Relaxed structures: V4N3

The outermost plane of V on both faces of a (100) film of V4N3 was replaced by Cr, Fe or Nb. The film has 28 atoms in its cell. They relaxed, at the in-plane lattice that an earlier step gave it.

A (100) film of V4N3, about 8 Å thick, relaxed in PBEsol:
28
Lattice="7.9477 0 0 0 4.0353 0 0 0 19.0529" pbc="T T F"
N 1.915 0 6.31
N 6.032 0 6.31
N 3.974 2.018 6.334
V 3.974 0 6.526
V 0 0 6.657
V 2.093 2.018 6.654
V 5.855 2.018 6.654
V 1.985 0 8.411
V 5.962 0 8.411
V 0 2.018 8.527
V 3.974 2.018 8.456
N 0 0 8.558
N 2.002 2.018 8.569
N 5.946 2.018 8.569
N 1.972 0 10.484
V 3.974 0 10.526
N 5.975 0 10.484
N 3.974 2.018 10.495
V 0 0 10.597
V 1.988 2.018 10.642
V 5.959 2.018 10.642
V 1.881 0 12.399
V 6.067 0 12.399
V 3.974 2.018 12.396
V 0 2.018 12.527
N 0 0 12.719
N 2.059 2.018 12.742
N 5.889 2.018 12.742

A (100) film of V4N3, about 8 Å thick, relaxed in r2SCAN:
28
Lattice="7.9477 0 0 0 4.0353 0 0 0 19.0529" pbc="T T F"
N 1.903 0 6.277
N 6.044 0 6.277
N 3.974 2.018 6.302
V 3.974 0 6.52
V 0 0 6.64
V 2.085 2.018 6.631
V 5.863 2.018 6.631
V 2.036 0 8.388
V 5.912 0 8.388
V 3.974 2.018 8.443
N 0 0 8.539
V 0 2.018 8.511
N 1.999 2.018 8.563
N 5.949 2.018 8.563
N 1.975 0 10.49
V 3.974 0 10.542
N 5.973 0 10.49
N 3.974 2.018 10.513
V 0 0 10.61
V 1.938 2.018 10.665
V 6.01 2.018 10.665
V 1.889 0 12.421
V 6.058 0 12.421
V 3.974 2.018 12.413
V 0 2.018 12.533
N 0 0 12.751
N 2.07 2.018 12.776
N 5.877 2.018 12.776

A (100) film of V4N3, about 8 Å thick, with Cr for the outermost V, spin-polarized, relaxed in PBEsol (doubtful):
28
Lattice="7.9477 0 0 0 4.0353 0 0 0 19.4316" pbc="T T F"
N 1.89 0 6.546
N 6.058 0 6.546
N 3.974 2.018 6.506
Cr 3.974 0 6.751
Cr 0 0 6.872
Cr 2.155 2.018 6.856
Cr 5.792 2.018 6.856
V 1.961 0 8.6
V 5.986 0 8.6
V 3.974 2.018 8.636
V 0 2.018 8.73
N 2.004 2.018 8.73
N 5.944 2.018 8.73
N 0 0 8.757
N 1.97 0 10.702
V 3.974 0 10.701
N 5.978 0 10.702
N 3.974 2.018 10.674
V 0 0 10.796
V 2.013 2.018 10.832
V 5.935 2.018 10.832
Cr 1.819 0 12.576
Cr 6.129 0 12.576
Cr 3.974 2.018 12.559
Cr 0 2.018 12.681
N 0 0 12.926
N 2.084 2.018 12.885
N 5.864 2.018 12.885

A (100) film of V4N3, about 8 Å thick, with Cr for the outermost V, spin-polarized, relaxed in r2SCAN (doubtful):
28
Lattice="7.9477 0 0 0 4.0353 0 0 0 19.4316" pbc="T T F"
N 1.947 0 6.479
N 6.001 0 6.479
Cr 3.974 0 6.629
N 3.974 2.018 6.65
Cr 0 0 6.703
Cr 1.995 2.018 6.665
Cr 5.952 2.018 6.665
V 1.988 0 8.578
V 5.96 0 8.578
V 3.974 2.018 8.644
N 0 0 8.683
N 1.997 2.018 8.68
N 5.951 2.018 8.68
V 0 2.018 8.893
V 3.974 0 10.538
N 3.974 2.018 10.749
V 0 0 10.787
N 1.977 0 10.751
N 5.97 0 10.751
V 1.986 2.018 10.854
V 5.962 2.018 10.854
Cr 3.974 2.018 12.729
N 0 0 12.782
Cr 1.978 0 12.767
Cr 5.969 0 12.767
Cr 0 2.018 12.803
N 2.027 2.018 12.953
N 5.921 2.018 12.953

A (100) film of V4N3, about 8 Å thick, with Fe for the outermost V, spin-polarized, relaxed in PBEsol:
28
Lattice="7.9477 0 0 0 4.0353 0 0 0 19.4316" pbc="T T F"
N 1.898 0 6.566
N 6.05 0 6.566
N 3.974 2.018 6.611
Fe 3.974 0 6.741
Fe 0 0 6.848
Fe 2.059 2.018 6.794
Fe 5.889 2.018 6.794
V 1.912 0 8.512
V 6.036 0 8.512
V 3.974 2.018 8.574
N 0 0 8.793
V 0 2.018 8.799
N 1.987 2.018 8.756
N 5.96 2.018 8.756
V 3.974 0 10.633
N 3.974 2.018 10.639
N 1.987 0 10.675
N 5.961 0 10.675
V 0 0 10.858
V 2.062 2.018 10.919
V 5.886 2.018 10.919
Fe 1.915 0 12.638
Fe 6.032 0 12.638
Fe 3.974 2.018 12.584
Fe 0 2.018 12.69
N 0 0 12.821
N 2.076 2.018 12.866
N 5.871 2.018 12.866

A (100) film of V4N3, about 8 Å thick, with Fe for the outermost V, spin-polarized, relaxed in r2SCAN (doubtful):
28
Lattice="7.9477 0 0 0 4.0353 0 0 0 19.4316" pbc="T T F"
N 1.905 0 6.482
N 6.043 0 6.482
Fe 0 0 6.714
Fe 3.974 0 6.71
Fe 1.943 2.018 6.707
N 3.974 2.018 6.698
Fe 6.005 2.018 6.707
V 1.958 0 8.504
V 5.989 0 8.504
V 3.974 2.018 8.612
N 0 0 8.734
V 0 2.018 8.791
N 1.988 2.018 8.764
N 5.96 2.018 8.764
V 3.974 0 10.64
N 1.986 0 10.668
N 5.961 0 10.668
N 3.974 2.018 10.698
V 0 0 10.82
V 2.015 2.018 10.928
V 5.932 2.018 10.928
N 0 0 12.734
Fe 2.031 0 12.725
Fe 5.917 0 12.725
Fe 0 2.018 12.721
Fe 3.974 2.018 12.718
N 2.069 2.018 12.949
N 5.879 2.018 12.949

A (100) film of V4N3, about 8 Å thick, with Nb for the outermost V, relaxed in PBEsol:
28
Lattice="7.9477 0 0 0 4.0353 0 0 0 19.4316" pbc="T T F"
N 1.956 0 5.93
N 5.992 0 5.93
N 3.974 2.018 6.41
Nb 3.974 0 6.48
Nb 0 0 6.646
Nb 1.928 2.018 6.593
Nb 6.02 2.018 6.593
V 0 2.018 8.634
V 3.974 2.018 8.577
N 0 0 8.743
N 1.989 2.018 8.667
N 5.958 2.018 8.667
V 1.931 0 8.822
V 6.016 0 8.822
V 2.042 2.018 10.609
V 5.905 2.018 10.609
N 3.974 2.018 10.689
N 1.984 0 10.765
V 3.974 0 10.797
N 5.963 0 10.765
V 0 0 10.854
Nb 2.046 0 12.839
Nb 5.902 0 12.839
Nb 3.974 2.018 12.786
N 0 0 13.022
Nb 0 2.018 12.951
N 2.018 2.018 13.502
N 5.929 2.018 13.502

A (100) film of V4N3, about 8 Å thick, with Nb for the outermost V, relaxed in r2SCAN:
28
Lattice="7.9477 0 0 0 4.0353 0 0 0 19.4316" pbc="T T F"
N 1.963 0 5.854
N 5.985 0 5.854
Nb 3.974 0 6.441
N 3.974 2.018 6.375
Nb 1.904 2.018 6.539
Nb 6.044 2.018 6.539
Nb 0 0 6.603
V 0 2.018 8.599
V 3.974 2.018 8.558
N 0 0 8.73
N 1.99 2.018 8.653
N 5.957 2.018 8.653
V 1.948 0 8.827
V 6 0 8.827
V 2.026 2.018 10.605
V 5.922 2.018 10.605
N 3.974 2.018 10.702
N 1.983 0 10.778
V 3.974 0 10.833
N 5.964 0 10.778
V 0 0 10.874
Nb 3.974 2.018 12.829
Nb 2.07 0 12.893
Nb 5.878 0 12.893
Nb 0 2.018 12.991
N 0 0 13.056
N 2.011 2.018 13.578
N 5.937 2.018 13.578
